Crystal record: CrCo3Si4 (R3)

The starting structure is that of CoSi (P2_13), with 1/4 of the Co replaced by Cr in one ordered arrangement.

The geometry is from PBEsol (420 eV cutoff) under symmetry constraints. Single-point runs followed with r2SCAN. Values from the machine-learned potential PET-OMat-S follow a separate relaxation.

Computing times, on virtual CPUs of a shared Intel Xeon (Granite Rapids) server
Method | k-points | One run
PBEsol | 8×8×8 | 3.7 min on 2 CPUs
r2SCAN | 8×8×8 | 9.2 min on 1 CPU
PET-OMat-S | n/a | under 1 s on 1 CPU
One run is the wall time to compute the 8-atom cell from scratch, at fixed geometry with those k-points, plus any analysis of its bands, orbitals and charges, which differs between methods.

The density of states is a broadened average over interpolated bands, and can be 20% or more from the value at the Fermi level itself. The spins were started parallel, and another order may lie lower.

data_CrCo3Si4
_symmetry_space_group_name_H-M 'R3'
_symmetry_Int_Tables_number 146
_cell_length_a 6.267
_cell_length_b 6.267
_cell_length_c 7.729
_cell_angle_alpha 90
_cell_angle_beta 90
_cell_angle_gamma 120
loop_
_atom_site_label
_atom_site_fract_x
_atom_site_fract_y
_atom_site_fract_z
Si1 0.0661 0.4433 0.282
Si2 0 0 0.1581
Cr1 0 0 0.8607
Co1 0.3138 0.4101 0.045

Property | PBEsol | PET-OMat-S | r2SCAN
Formation energy (eV/atom) | −0.568 | −0.469 | n/a
Spin moment per atom (μB) | 0.08 | n/a | 0.37
Volume per atom (Å³) | 10.95 | 11.30 | n/a
Bulk modulus (GPa) | n/a | 192 | n/a
Density of states at E_F (states/eV per atom) | 0.87 | n/a | 0.41

It has no band gap in PBEsol, and the states at the Fermi level are mainly Co d and Cr d. The hybrid HSE06 in a DFT program has no result, as its electronic state failed the program's own checks.

At 0 K, PET-OMat-S finds no imaginary vibration in a supercell of 64 atoms.